Mg2YGa4 (C2/c)

The starting structure is a calculated one from the Alexandria database (agm005936089).

The geometry is from PBEsol (420 eV cutoff) under symmetry constraints. Single-point runs followed with the hybrid HSE06. Values from the machine-learned potential PET-OMat-S follow a separate relaxation.

Computing times, on virtual CPUs of a shared AMD EPYC server
Method | k-points | One run
PBEsol | 6×6×6 | 2 min on 1 CPU
HSE06 | 6×6×6 | 74 s on 12 CPUs
PET-OMat-S | n/a | under 1 s on 1 CPU
One run is the wall time to compute the 14-atom cell from scratch, at fixed geometry with those k-points, plus any analysis of its bands, orbitals and charges, which differs between methods.

HSE06 tends to make a metal's bands too wide and its moments too large, so a GGA is often nearer to measurement. The density of states is a broadened average over interpolated bands, and can be 20% or more from the value at the Fermi level itself.

Monoclinic, C2/c (No. 15), with a = 16.262 Å, b = 5.788 Å, c = 5.809 Å, β = 96.8°
Mg 8f (0.1958, 0.418, 0.160)
Ga 8f (0.4238, 0.218, 0.212), 8f (0.1579, 0.044, 0.523)
Y 4e (0, 0.229, 1/4)

Property | Method and value
Formation energy (eV/atom) | PBEsol gives −0.371, PET-OMat-S gives −0.346
Volume per atom (Å³) | PBEsol gives 19.39, PET-OMat-S gives 20.15
Bulk modulus (GPa) | PBEsol gives 63, PET-OMat-S gives 57
Density of states within 0.4 eV of E_F (states/eV per atom) | PBEsol gives 0.42, HSE06 gives 0.35
Shear modulus (GPa) | PBEsol gives 28, PET-OMat-S gives 26
Debye temperature from elasticity (K) | PBEsol gives 292, PET-OMat-S gives 279
Highest phonon at Γ (cm⁻¹) | PBEsol gives 279, PET-OMat-S gives 267

It has no band gap in PBEsol, and the states at the Fermi level are mainly Ga p and Y d. It has none in HSE06 either. r2SCAN in a DFT program has no result, as it relaxes the crystal to another structure.

At 0 K, PBEsol finds no imaginary vibration at the zone centre.